Monoclinic In3BN2SbP from first principles

In3BN2SbP was derived from In3AlN2P2 (Cm; itself made from InN by substitution) by replacing 50% of the P by Sb in an ordered pattern, then replacing Al by B.

r2SCAN: meta-GGA DFT, gave the structure
HSE06: hybrid DFT, relaxed for itself
PBEsol: plane-wave DFT, relaxed for itself

Computing times, on virtual CPUs of a shared AMD EPYC server
Method | k-points | One run
r2SCAN | 10×7×10 | 5 min on 1 CPU
PBEsol | 10×7×10 | 2.1 min on 1 CPU
HSE06 | 10×7×10 | 92 s on 12 CPUs
One run is the wall time to compute the 8-atom cell from scratch, at fixed geometry with those k-points, plus any analysis of its bands, orbitals and charges, which differs between methods.

The formation energy's elemental references include orthorhombic P.

data_In3BN2SbP
_symmetry_space_group_name_H-M 'Cm'
_symmetry_Int_Tables_number 8
_cell_length_a 13.521
_cell_length_b 3.771
_cell_length_c 6.495
_cell_angle_alpha 90
_cell_angle_beta 115.22
_cell_angle_gamma 90
loop_
_atom_site_label
_atom_site_fract_x
_atom_site_fract_y
_atom_site_fract_z
N1 0.4549 0 0.0691
N2 0.1777 0 0.51
B1 0.5055 0 0.9001
Sb1 0.9519 0 0.6687
P1 0.6732 0 0.0093
In1 0.7324 0 0.4273
In2 0.2614 0 0.884
In3 0.0031 0 0.2914

Property | Method and value
Formation energy (eV/atom) | r2SCAN gives 0.037, HSE06 gives 0.133, PBEsol gives 0.109
Volume per atom (Å³) | r2SCAN gives 18.72, HSE06 gives 18.53, PBEsol gives 18.46
Bulk modulus (GPa) | PBEsol gives 87
Shear modulus (GPa) | PBEsol gives 37
Debye temperature from elasticity (K) | PBEsol gives 313
Highest TO phonon at Γ (cm⁻¹) | r2SCAN gives 822, PBEsol gives 841

It has no band gap in r2SCAN. It has none in HSE06 either.

At 0 K, r2SCAN finds no imaginary vibration at the zone centre. In r2SCAN it is unstable against its elements.